Relaxed structures: WIr3

In WIr3, one W atom in 6 was replaced by Co or Ni. All runs used one cell of 24 atoms, in which the atoms and the lattice relaxed.

Co substituting for W in WIr3 (P63/mmc), 1 in 6, spin-polarized, relaxed in r2SCAN:
{"group": "R32", "cell": {"a": 9.506, "c": 13.178}, "sites": [["Co", "3b", 0, 0, 0.5], ["Ir", "9d", 0, 0.8324, 0], ["Ir", "9e", 0, 0.5013, 0.5], ["Ir", "18f", 0.0003, 0.5008, 0.8334], ["Ir", "18f", 0.0004, 0.8336, 0.6673], ["W", "6c", 0, 0, 0.1681], ["W", "9d", 0, 0.3339, 0]]}

Co substituting for W in WIr3 (P63/mmc), 1 in 6, spin-polarized, relaxed in PBEsol:
{"group": "R32", "cell": {"a": 9.472, "c": 13.121}, "sites": [["Co", "3b", 0, 0, 0.5], ["Ir", "9d", 0, 0.8322, 0], ["Ir", "9e", 0, 0.5012, 0.5], ["Ir", "18f", 0.0001, 0.5008, 0.1665], ["Ir", "18f", 0.0004, 0.8339, 0.667], ["W", "6c", 0, 0, 0.1679], ["W", "9d", 0, 0.3337, 0]]}

Co substituting for W in WIr3 (P63/mmc), 1 in 6, spin-polarized, relaxed in HSE06:
{"group": "R32", "cell": {"a": 9.465, "c": 13.14}, "sites": [["Co", "3b", 0, 0, 0.5], ["Ir", "9d", 0, 0.8323, 0], ["Ir", "9e", 0, 0.5016, 0.5], ["Ir", "18f", 0.0003, 0.8329, 0.6684], ["Ir", "18f", 0.0006, 0.5013, 0.8332], ["W", "6c", 0, 0, 0.1684], ["W", "9d", 0, 0.3342, 0]]}

Co substituting for W in WIr3 (P63/mmc), 1 in 6, spin-polarized, relaxed in HISS:
{"group": "R32", "cell": {"a": 9.425, "c": 13.107}, "sites": [["Co", "3b", 0, 0, 0.5], ["Ir", "9d", 0, 0.8325, 0], ["Ir", "9e", 0, 0.5019, 0.5], ["Ir", "18f", 0.0005, 0.8324, 0.6688], ["Ir", "18f", 0.001, 0.5016, 0.8332], ["W", "6c", 0, 0, 0.1688], ["W", "9d", 0, 0.3345, 0]]}

Ni substituting for W in WIr3 (P63/mmc), 1 in 6, spin-polarized, relaxed in r2SCAN:
{"group": "R32", "cell": {"a": 9.511, "c": 13.163}, "sites": [["Ir", "9d", 0, 0.8323, 0], ["Ir", "9e", 0, 0.5014, 0.5], ["Ir", "18f", 0.0011, 0.8339, 0.6672], ["Ir", "18f", 0.0014, 0.5012, 0.8339], ["Ni", "3b", 0, 0, 0.5], ["W", "6c", 0, 0, 0.1686], ["W", "9d", 0, 0.3333, 0]]}

Ni substituting for W in WIr3 (P63/mmc), 1 in 6, spin-polarized, relaxed in PBEsol:
{"group": "R32", "cell": {"a": 9.471, "c": 13.119}, "sites": [["Ir", "9d", 0, 0.832, 0], ["Ir", "9e", 0, 0.5015, 0.5], ["Ir", "18f", 0.0003, 0.5009, 0.8336], ["Ir", "18f", 0.0006, 0.834, 0.6673], ["Ni", "3b", 0, 0, 0.5], ["W", "6c", 0, 0, 0.1681], ["W", "9d", 0, 0.3336, 0]]}

Ni substituting for W in WIr3 (P63/mmc), 1 in 6, spin-polarized, relaxed in HSE06:
{"group": "R32", "cell": {"a": 9.476, "c": 13.12}, "sites": [["Ir", "9d", 0, 0.8322, 0], ["Ir", "9e", 0, 0.5014, 0.5], ["Ir", "18f", 0.0011, 0.8328, 0.6678], ["Ir", "18f", 0.0024, 0.5016, 0.8336], ["Ni", "3b", 0, 0, 0.5], ["W", "6c", 0, 0, 0.1691], ["W", "9d", 0, 0.3338, 0]]}

Ni substituting for W in WIr3 (P63/mmc), 1 in 6, spin-polarized, relaxed in HISS:
{"group": "R32", "cell": {"a": 9.439, "c": 13.077}, "sites": [["Ir", "9d", 0, 0.8322, 0], ["Ir", "9e", 0, 0.5014, 0.5], ["Ir", "18f", 0.001, 0.8324, 0.668], ["Ir", "18f", 0.0025, 0.5017, 0.8335], ["Ni", "3b", 0, 0, 0.5], ["W", "6c", 0, 0, 0.1692], ["W", "9d", 0, 0.3339, 0]]}
